Monoclinic CoBiS4 from first principles

This crystal was built from MnAsS4 (C2/m) by replacing Mn by Co, then replacing As by Bi.

How was it computed?
r2SCAN+rVV10: meta-GGA DFT (our DFT code), gave the structure
rVV10: plane-wave DFT (our DFT code), relaxed for itself

Computing times, on virtual CPUs of a shared AMD EPYC server
Method | k-points | One run
r2SCAN+rVV10 (our DFT code) | 7×4×7 | 36 s on 1 CPU
r2SCAN+rVV10 (VASP) | 7×4×7 | not given
rVV10 (our DFT code) | 7×4×7 | 29 s on 1 CPU
r2SCAN (GPAW) | 7×4×7 | not given
LMBJ (VASP) | 7×4×7 | not given
HSEsol (VASP) | 4×3×4 | not given
HSE06 (VASP) | 4×3×4 | not given
One run is the wall time to compute the 6-atom cell from scratch, at fixed geometry with those k-points, plus any analysis of its bands, orbitals and charges, which differs between methods.

The properties listed below are for a state with no moment on Co. The formation energy's elemental references include the S8 molecule.

Where are the atoms?
data_CoBiS4
_symmetry_space_group_name_H-M 'C2/m'
_symmetry_Int_Tables_number 12
_cell_length_a 10.996
_cell_length_b 3.56
_cell_length_c 6.243
_cell_angle_alpha 90
_cell_angle_beta 100.84
_cell_angle_gamma 90
loop_
_atom_site_label
_atom_site_fract_x
_atom_site_fract_y
_atom_site_fract_z
S1 0.1324 0 0.327
S2 0.3858 0 0.0905
Co1 0 0 0
Bi1 0 0.5 0.5

Co has 6 S at 2.27 to 2.31 Å; Bi has 6 S at 2.63 to 2.65 Å.

What is known of its stability?
At 0 K, r2SCAN+rVV10 finds no imaginary vibration at the zone centre.

What does the calculation predict?
Property | r2SCAN+rVV10 | rVV10
Formation energy (eV/atom) | −0.269 | −0.263
Volume per atom (Å³) | 20.00 | 20.71
Bulk modulus (GPa) | n/a | 49
Shear modulus (GPa) | n/a | 20
Highest TO phonon at Γ (cm⁻¹) | 340 | 300

It has no band gap in r2SCAN+rVV10. Local-orbital vdW-DF2 in the program SIESTA disagrees on the volume per atom, giving 23.12 Å³. The hybrid HSE06 in our DFT code has no result, as its electronic state failed the program's own checks.